Relaxed structures: Cu2GeTe3

The Cu and Ge atoms of Cu2GeTe3 were arranged in different patterns on the sites that they share. All patterns used one cell of 12 atoms with 6 of these sites, and the atoms and the lattice relaxed.

Cu2GeTe3 (Cc), relaxed in r2SCAN (VASP):
{"group": "Cc", "cell": {"a": 7.312, "b": 12.687, "c": 7.349, "beta": 109.36}, "sites": [["Cu", "4a", 0.0796, 0.2488, 0.002], ["Cu", "4a", 0.0938, 0.4163, 0.5064], ["Ge", "4a", 0.074, 0.0865, 0.4888], ["Te", "4a", 0.1949, 0.4153, 0.8753], ["Te", "4a", 0.2104, 0.2538, 0.3695], ["Te", "4a", 0.2191, 0.0885, 0.8806]]}

Cu2GeTe3 (Cm), Cm order, relaxed in r2SCAN (VASP):
{"group": "Cm", "cell": {"a": 7.386, "b": 12.713, "c": 7.324, "beta": 109.49}, "sites": [["Cu", "2a", 0.3203, 0, 0.985], ["Cu", "2a", 0.3374, 0.5, 0.5129], ["Cu", "4b", 0.33, 0.335, 0.9832], ["Ge", "4b", 0.3379, 0.1662, 0.5157], ["Te", "2a", 0.4589, 0.5, 0.8797], ["Te", "2a", 0.468, 0, 0.3588], ["Te", "4b", 0.4453, 0.3394, 0.3579], ["Te", "4b", 0.4662, 0.1658, 0.8976]]}

Cu2GeTe3 (Cm), Cm order, relaxed in PBEsol (Quantum ESPRESSO):
{"group": "Cm", "cell": {"a": 7.343, "b": 12.646, "c": 7.275, "beta": 109.5}, "sites": [["Cu", "2a", 0.3198, 0, 0.9844], ["Cu", "2a", 0.3365, 0.5, 0.5118], ["Cu", "4b", 0.3299, 0.3347, 0.9827], ["Ge", "4b", 0.3381, 0.1663, 0.5157], ["Te", "2a", 0.4584, 0.5, 0.8793], ["Te", "2a", 0.4684, 0, 0.357], ["Te", "4b", 0.4446, 0.3405, 0.3565], ["Te", "4b", 0.4676, 0.1657, 0.9015]]}
